Relaxed structures: Sr2CuO3

In Sr2CuO3, a fraction x of the Sr atoms was replaced by Pb. Every composition used one cell of 12 atoms with 4 of these sites, and the atoms and the lattice relaxed.

Sr3PbCu2O6 (C2), spin-polarized, relaxed in PBEsol:
{"group": "C2", "cell": {"a": 5.251, "b": 12.557, "c": 5.25, "beta": 96.41}, "sites": [["Cu", "2a", 0, 0.0012, 0], ["Cu", "2b", 0, 0.4985, 0.5], ["O", "2a", 0, 0.1552, 0], ["O", "2a", 0, 0.8473, 0], ["O", "2b", 0, 0.3448, 0.5], ["O", "2b", 0, 0.651, 0.5], ["O", "4c", 0.2455, 0.5011, 0.2466], ["Pb", "2b", 0, 0.8518, 0.5], ["Sr", "2a", 0, 0.3531, 0], ["Sr", "2a", 0, 0.6487, 0], ["Sr", "2b", 0, 0.1462, 0.5]]}

SrPbCuO3 (C2/c), relaxed in PBEsol:
{"group": "C2/c", "cell": {"a": 5.25, "b": 12.655, "c": 5.265, "beta": 96.57}, "sites": [["Cu", "4e", 0, 0.2527, 0.75], ["O", "4d", 0.25, 0.25, 0.5], ["O", "4e", 0, 0.1018, 0.75], ["O", "4e", 0, 0.4053, 0.75], ["Pb", "4e", 0, 0.1016, 0.25], ["Sr", "4e", 0, 0.3969, 0.25]]}

SrPb3Cu2O6 (C2), spin-polarized, unstable to distortion according to a learned potential, relaxed in PBEsol:
{"group": "C2", "cell": {"a": 5.265, "b": 12.771, "c": 5.263, "beta": 96.62}, "sites": [["Cu", "2a", 0, 0.0012, 0], ["Cu", "2b", 0, 0.4983, 0.5], ["O", "2a", 0, 0.151, 0], ["O", "2a", 0, 0.852, 0], ["O", "2b", 0, 0.347, 0.5], ["O", "2b", 0, 0.6482, 0.5], ["O", "4c", 0.2445, 0.0007, 0.7469], ["Pb", "2a", 0, 0.3523, 0], ["Pb", "2a", 0, 0.6476, 0], ["Pb", "2b", 0, 0.8519, 0.5], ["Sr", "2b", 0, 0.1491, 0.5]]}

Pb2CuO3 (Immm), relaxed in r2SCAN:
{"group": "Immm", "cell": {"a": 3.496, "b": 3.96, "c": 13.078}, "sites": [["Cu", "2a", 0, 0, 0], ["O", "2d", 0, 0.5, 0], ["O", "4i", 0, 0, 0.1458], ["Pb", "4i", 0, 0, 0.3527]]}
